Relaxed structures: Zn2HfSnO6

In Zn2HfSnO6, every Sn atom was replaced by Si, Ge or Pb. Each began in the structure of Zn2HfSnO6, and the atoms and the lattice relaxed within its symmetry.

Zn2HfSnO6 (R3), relaxed in r2SCAN (VASP):
{"group": "R3", "cell": {"a": 5.277, "c": 28.354}, "sites": [["Hf", "3a", 0, 0, 0.1414], ["Hf", "3a", 0, 0, 0.8913], ["O", "9b", 0.0348, 0.679, 0.3564], ["O", "9b", 0.0348, 0.6831, 0.8559], ["O", "9b", 0.0355, 0.3532, 0.6066], ["O", "9b", 0.036, 0.3537, 0.1056], ["Sn", "3a", 0, 0, 0.3916], ["Sn", "3a", 0, 0, 0.6421], ["Zn", "3a", 0, 0, 0.0004], ["Zn", "3a", 0, 0, 0.2531], ["Zn", "3a", 0, 0, 0.5006], ["Zn", "3a", 0, 0, 0.7495]]}

Zn2HfSnO6 (R3), relaxed in PBEsol (VASP):
{"group": "R3", "cell": {"a": 5.274, "c": 28.329}, "sites": [["Hf", "3a", 0, 0, 0.1414], ["Hf", "3a", 0, 0, 0.8912], ["O", "9b", 0.0342, 0.6764, 0.3567], ["O", "9b", 0.0349, 0.6826, 0.856], ["O", "9b", 0.0354, 0.3548, 0.6066], ["O", "9b", 0.0356, 0.3541, 0.1058], ["Sn", "3a", 0, 0, 0.3915], ["Sn", "3a", 0, 0, 0.6419], ["Zn", "3a", 0, 0, 0.0001], ["Zn", "3a", 0, 0, 0.2525], ["Zn", "3a", 0, 0, 0.5002], ["Zn", "3a", 0, 0, 0.7494]]}

Zn2HfSiO6 (R3), unstable to distortion according to a learned potential, relaxed in r2SCAN (VASP):
{"group": "R3", "cell": {"a": 5.059, "c": 27.378}, "sites": [["Hf", "3a", 0, 0, 0.1055], ["Hf", "3a", 0, 0, 0.86], ["O", "9b", 0.0026, 0.639, 0.4815], ["O", "9b", 0.0316, 0.3986, 0.2376], ["O", "9b", 0.0584, 0.7235, 0.3139], ["O", "9b", 0.0621, 0.3504, 0.0555], ["Si", "3a", 0, 0, 0.3566], ["Si", "3a", 0, 0, 0.6084], ["Zn", "3a", 0, 0, 0.2534], ["Zn", "3a", 0, 0, 0.5021], ["Zn", "3a", 0, 0, 0.7134], ["Zn", "3a", 0, 0, 0.9913]]}

Zn2HfSiO6 (R3), unstable to distortion according to a learned potential, relaxed in PBEsol (VASP):
{"group": "R3", "cell": {"a": 5.056, "c": 27.36}, "sites": [["Hf", "3a", 0, 0, 0.14], ["Hf", "3a", 0, 0, 0.8947], ["O", "9b", 0.0006, 0.6102, 0.0193], ["O", "9b", 0.0168, 0.3946, 0.2776], ["O", "9b", 0.0305, 0.6947, 0.8518], ["O", "9b", 0.0646, 0.3643, 0.0957], ["Si", "3a", 0, 0, 0.3913], ["Si", "3a", 0, 0, 0.644], ["Zn", "3a", 0, 0, 0.0088], ["Zn", "3a", 0, 0, 0.2857], ["Zn", "3a", 0, 0, 0.4982], ["Zn", "3a", 0, 0, 0.7476]]}

Zn2HfGeO6 (R3), relaxed in r2SCAN (VASP):
{"group": "R3", "cell": {"a": 5.152, "c": 27.755}, "sites": [["Ge", "3a", 0, 0, 0.3921], ["Ge", "3a", 0, 0, 0.6431], ["Hf", "3a", 0, 0, 0.1412], ["Hf", "3a", 0, 0, 0.8922], ["O", "9b", 0.0032, 0.378, 0.2759], ["O", "9b", 0.0291, 0.6916, 0.8521], ["O", "9b", 0.0476, 0.7109, 0.353], ["O", "9b", 0.0512, 0.3584, 0.0989], ["Zn", "3a", 0, 0, 0.0054], ["Zn", "3a", 0, 0, 0.2832], ["Zn", "3a", 0, 0, 0.4987], ["Zn", "3a", 0, 0, 0.7477]]}

Zn2HfGeO6 (R3), relaxed in PBEsol (VASP):
{"group": "R3", "cell": {"a": 5.151, "c": 27.739}, "sites": [["Ge", "3a", 0, 0, 0.3569], ["Ge", "3a", 0, 0, 0.608], ["Hf", "3a", 0, 0, 0.1078], ["Hf", "3a", 0, 0, 0.8587], ["O", "9b", 0.0043, 0.6245, 0.9802], ["O", "9b", 0.0046, 0.6421, 0.4811], ["O", "9b", 0.0249, 0.384, 0.2342], ["O", "9b", 0.0437, 0.336, 0.0576], ["Zn", "3a", 0, 0, 0.2522], ["Zn", "3a", 0, 0, 0.5015], ["Zn", "3a", 0, 0, 0.7175], ["Zn", "3a", 0, 0, 0.9947]]}

Zn2HfPbO6 (R3), relaxed in r2SCAN (VASP):
{"group": "R3", "cell": {"a": 5.351, "c": 28.748}, "sites": [["Hf", "3a", 0, 0, 0.1418], ["Hf", "3a", 0, 0, 0.8889], ["O", "9b", 0.0068, 0.299, 0.9391], ["O", "9b", 0.0115, 0.705, 0.6915], ["O", "9b", 0.0264, 0.3501, 0.1088], ["O", "9b", 0.0336, 0.6792, 0.8566], ["Pb", "3a", 0, 0, 0.3908], ["Pb", "3a", 0, 0, 0.6387], ["Zn", "3a", 0, 0, 0.2491], ["Zn", "3a", 0, 0, 0.499], ["Zn", "3a", 0, 0, 0.7494], ["Zn", "3a", 0, 0, 0.9977]]}

Zn2HfPbO6 (R3), relaxed in PBEsol (VASP):
{"group": "R3", "cell": {"a": 5.346, "c": 28.701}, "sites": [["Hf", "3a", 0, 0, 0.1419], ["Hf", "3a", 0, 0, 0.8888], ["O", "9b", 0.0084, 0.2987, 0.9392], ["O", "9b", 0.0139, 0.7074, 0.6918], ["O", "9b", 0.0264, 0.3508, 0.109], ["O", "9b", 0.0338, 0.6787, 0.8567], ["Pb", "3a", 0, 0, 0.3906], ["Pb", "3a", 0, 0, 0.6385], ["Zn", "3a", 0, 0, 0.2487], ["Zn", "3a", 0, 0, 0.4985], ["Zn", "3a", 0, 0, 0.7491], ["Zn", "3a", 0, 0, 0.9974]]}

Zn2HfPbO6 (R3), held on the lattice of Zn2HfSnO6, relaxed in r2SCAN (VASP):
{"group": "R3", "cell": {"a": 5.277, "c": 28.355}, "sites": [["Hf", "3a", 0, 0, 0.1412], ["Hf", "3a", 0, 0, 0.8887], ["O", "9b", 0.0108, 0.3002, 0.9399], ["O", "9b", 0.0151, 0.7085, 0.692], ["O", "9b", 0.0267, 0.3537, 0.1091], ["O", "9b", 0.0327, 0.675, 0.8572], ["Pb", "3a", 0, 0, 0.3899], ["Pb", "3a", 0, 0, 0.6382], ["Zn", "3a", 0, 0, 0.2475], ["Zn", "3a", 0, 0, 0.498], ["Zn", "3a", 0, 0, 0.7485], ["Zn", "3a", 0, 0, 0.9969]]}

Zn2HfPbO6 (R3), held on the lattice of Zn2HfSnO6, relaxed in PBEsol (VASP):
{"group": "R3", "cell": {"a": 5.274, "c": 28.329}, "sites": [["Hf", "3a", 0, 0, 0.1115], ["Hf", "3a", 0, 0, 0.8588], ["O", "9b", 0.0059, 0.3123, 0.5575], ["O", "9b", 0.0079, 0.6995, 0.8094], ["O", "9b", 0.0441, 0.6839, 0.9744], ["O", "9b", 0.0458, 0.367, 0.7268], ["Pb", "3a", 0, 0, 0.362], ["Pb", "3a", 0, 0, 0.6103], ["Zn", "3a", 0, 0, 0.0032], ["Zn", "3a", 0, 0, 0.2514], ["Zn", "3a", 0, 0, 0.5024], ["Zn", "3a", 0, 0, 0.7525]]}
